Relaxed structures: Cd2Sn2As3Sb

In Cd2Sn2As3Sb, a fraction x of the Cd atoms was replaced by Zn. Every composition used one cell of 16 atoms with 4 of these sites, and the atoms and the lattice relaxed.

Cd2Sn2As3Sb (P1), relaxed in r2SCAN (VASP):
16
Lattice="6.847 -3.1209 -0.0085 4.0335 3.1205 5.6011 -2.8148 -6.2452 5.6132" pbc="T T T"
Cd 4.681 -3.121 0.731
As 5.44 -1.637 2.798
Sn 3.37 -0.143 3.428
As 1.332 -1.654 4.164
Cd 6.199 -3.124 4.863
Sb 4.032 -4.749 5.604
Sb 4.033 1.495 5.602
Cd 1.867 -3.123 6.343
As 6.735 -1.654 7.04
As -0.113 -4.777 7.05
Sn 4.694 -6.389 7.777
Sn 4.695 -0.146 7.776
As 2.625 -1.639 8.409
Sn 7.403 -3.266 9.031
As 5.364 -4.777 9.767
Cd 3.385 -3.126 10.475

Cd2Sn2As3Sb (P1), relaxed in PBEsol (VASP):
16
Lattice="6.8196 -3.1019 -0.0008 4.0237 3.1017 5.5728 -2.7983 -6.2093 5.5788" pbc="T T T"
Cd 4.662 -3.102 0.731
As 5.421 -1.648 2.787
Sn 3.362 -0.143 3.413
As 1.321 -1.644 4.158
Cd -0.641 -6.21 4.848
Cd 6.18 -3.106 4.844
Sb 4.022 -4.703 5.577
Sb 4.023 1.503 5.574
Cd 1.865 -3.104 6.307
As -0.095 -4.749 6.994
As 6.725 -1.644 6.99
Sn 4.683 -6.352 7.737
Sn 4.684 -0.146 7.735
As 2.624 -1.651 8.363
Sn 7.385 -3.247 8.989
As 5.344 -4.748 9.733

ZnCd3Sn4As6Sb2 (P1), relaxed in PBEsol (VASP):
16
Lattice="6.7838 -3.0607 0.0198 4.0243 3.0713 5.5242 -2.7765 -6.1483 5.5141" pbc="T T T"
Cd 4.613 -3.079 0.796
As 5.43 -1.689 2.877
Sn 3.342 -0.165 3.418
As 1.214 -1.557 4.141
Cd -0.619 -6.137 4.791
Zn 6.152 -3.06 4.806
Sb 4.108 -4.594 5.494
Sb 4.017 1.519 5.521
Cd 1.888 -3.072 6.196
As 6.664 -1.682 6.837
As -0.048 -4.712 6.928
Sn 4.685 -6.285 7.682
Sn 4.669 -0.132 7.654
As 2.632 -1.647 8.262
Sn 7.38 -3.191 8.89
As 5.364 -4.694 9.678

ZnCdSn2As3Sb (P1), relaxed in r2SCAN (VASP):
16
Lattice="6.7704 -3.0336 0.0344 4.0353 3.0594 5.4942 -2.7698 -6.1181 5.4703" pbc="T T T"
As 5.428 -1.671 2.858
Sn 3.354 -0.142 3.372
As 1.248 -1.539 4.125
Zn -0.628 -6.104 4.759
Zn 6.159 -3.032 4.788
Sb 4.101 -4.552 5.459
Sb 4.118 1.554 5.453
Cd 1.872 -3.061 6.215
Cd 8.66 0.011 6.244
As -0.094 -4.747 6.788
As 6.694 -1.675 6.817
Sn 4.671 -6.239 7.627
Sn 4.688 -0.134 7.622
As 2.675 -1.683 8.323
Sn 7.372 -3.188 8.871
As 5.266 -4.585 9.625

ZnCdSn2As3Sb (P1), relaxed in PBEsol (VASP):
16
Lattice="6.7431 -3.0183 0.0404 4.0239 3.0437 5.4688 -2.7566 -6.0939 5.4451" pbc="T T T"
As 5.407 -1.678 2.844
Sn 3.341 -0.144 3.361
As 1.238 -1.537 4.124
Zn -0.621 -6.075 4.736
Zn 6.14 -3.016 4.768
Sb 4.09 -4.518 5.437
Sb 4.109 1.56 5.429
Cd 1.868 -3.053 6.188
Cd 8.629 0.007 6.22
As -0.082 -4.728 6.746
As 6.679 -1.668 6.779
Sn 4.654 -6.211 7.596
Sn 4.673 -0.134 7.587
As 2.669 -1.694 8.281
Sn 7.347 -3.178 8.838
As 5.243 -4.571 9.602

Zn3CdSn4As6Sb2 (P1), relaxed in PBEsol (VASP):
16
Lattice="6.7137 -3.0175 0.0437 3.9909 3.0024 5.4229 -2.7065 -6.0141 5.381" pbc="T T T"
As 5.326 -1.694 2.624
Sn 3.345 -0.129 3.307
As 1.364 -1.662 4.162
Cd 6.13 -3.019 4.714
Sb 3.997 1.59 5.431
Sb 3.908 -4.458 5.463
Zn 8.598 0.004 6.115
Zn 1.854 -3.023 6.177
As 0.002 -4.59 6.628
As 6.783 -1.538 6.769
Sn 4.661 -6.164 7.506
Sn 4.673 -0.159 7.528
As 2.642 -1.746 8.13
Sn 7.327 -3.177 8.778
As 5.236 -4.607 9.571
Zn 3.399 -3.022 10.102

Zn2Sn2As3Sb (P1), relaxed in PBEsol (VASP):
16
Lattice="6.6581 -2.9802 0.0495 3.9695 2.9799 5.3658 -2.6912 -5.9666 5.3223" pbc="T T T"
Zn 4.551 -2.979 0.741
As 5.315 -1.738 2.708
Sn 3.311 -0.145 3.296
As 1.246 -1.572 4.132
Zn 6.072 -2.983 4.676
Sb 3.967 -4.364 5.372
Sb 3.968 1.599 5.369
Zn 1.861 -2.982 6.06
As 0.033 -4.558 6.556
As 6.692 -1.574 6.603
Sn 4.628 -6.112 7.443
Sn 4.629 -0.148 7.44
As 2.625 -1.741 8.027
Sn 7.279 -3.129 8.664
As 5.214 -4.555 9.501
Zn 3.382 -2.987 9.995
